Relaxed structures: Co3Ni2Cu2

The amount of Ir in Co3Ni2Cu2 was varied, by putting it in place of one Co atom (next to 9 Co and 3 Ni) in cells of 28 and 14 atoms. In each cell the atoms and the lattice relaxed.

Ir substituting for Co (next to 9 Co and 3 Ni) in Co3Ni2Cu2 (R3m), 8.33% Ir, spin-polarized, relaxed in r2SCAN:
{"group": "R3m", "cell": {"a": 4.984, "c": 43.221}, "sites": [["Co", "3a", 0, 0, 0.5696], ["Co", "3a", 0, 0, 0.716], ["Co", "9b", 0.0007, 0.5003, 0.7159], ["Co", "9b", 0.1672, 0.3343, 0.1903], ["Co", "9b", 0.1691, 0.3383, 0.9036], ["Cu", "3a", 0, 0, 0.0005], ["Cu", "3a", 0, 0, 0.2857], ["Cu", "9b", 0.0004, 0.5002, 0.2853], ["Cu", "9b", 0.1668, 0.3337, 0.334], ["Ir", "3a", 0, 0, 0.8565], ["Ni", "3a", 0, 0, 0.1427], ["Ni", "3a", 0, 0, 0.4286], ["Ni", "9b", 0.0041, 0.502, 0.142], ["Ni", "9b", 0.1668, 0.3336, 0.7623]]}

Ir substituting for Co (next to 9 Co and 3 Ni) in Co3Ni2Cu2 (R3m), 8.33% Ir, spin-polarized, relaxed in PBEsol:
{"group": "R3m", "cell": {"a": 4.954, "c": 42.733}, "sites": [["Co", "3a", 0, 0, 0.2839], ["Co", "3a", 0, 0, 0.4304], ["Co", "9b", 0.0003, 0.5002, 0.143], ["Co", "9b", 0.0057, 0.5029, 0.4298], ["Co", "9b", 0.1669, 0.3337, 0.6173], ["Cu", "3a", 0, 0, 0.7143], ["Cu", "3a", 0, 0, 0.9992], ["Cu", "9b", 0.0004, 0.5002, 0.9991], ["Cu", "9b", 0.1667, 0.3334, 0.0481], ["Ir", "3a", 0, 0, 0.1433], ["Ni", "3a", 0, 0, 0.5718], ["Ni", "3a", 0, 0, 0.8573], ["Ni", "9b", 0.0004, 0.5002, 0.5715], ["Ni", "9b", 0.1685, 0.3371, 0.1913]]}

Ir substituting for Co (next to 9 Co and 3 Ni) in Co3Ni2Cu2 (R3m), 16.7% Ir, spin-polarized, relaxed in r2SCAN:
14
Lattice="-1.2627 2.1871 0 1.2627 2.1871 0 -1.2627 0.729 -28.7041" pbc="T T T"
Cu -1.263 3.645 -26.741
Co -1.263 2.187 -24.663
Ir 0 2.916 -22.533
Ni -1.263 3.645 -20.356
Ni -1.263 2.187 -18.361
Co 0 2.916 -16.38
Cu 0 1.458 -14.295
Cu -1.263 2.187 -12.222
Co 0 2.916 -10.135
Co 0 1.458 -8.193
Ni -1.263 2.187 -6.191
Ni 0 2.916 -4.188
Co 0 1.458 -2.202
Cu -1.263 2.187 -0.115

Ir substituting for Co (next to 9 Co and 3 Ni) in Co3Ni2Cu2 (R3m), 16.7% Ir, spin-polarized, relaxed in PBEsol:
14
Lattice="-1.2561 2.1757 0 1.2561 2.1757 0 -1.2561 0.7252 -28.3732" pbc="T T T"
Cu -1.256 3.626 -26.423
Co -1.256 2.176 -24.375
Ir 0 2.901 -22.287
Ni -1.256 3.626 -20.136
Ni -1.256 2.176 -18.14
Co 0 2.901 -16.204
Cu 0 1.45 -14.149
Cu -1.256 2.176 -12.08
Co 0 2.901 -10.013
Co 0 1.45 -8.098
Ni -1.256 2.176 -6.113
Ni 0 2.901 -4.113
Co 0 1.45 -2.176
Cu -1.256 2.176 -0.12
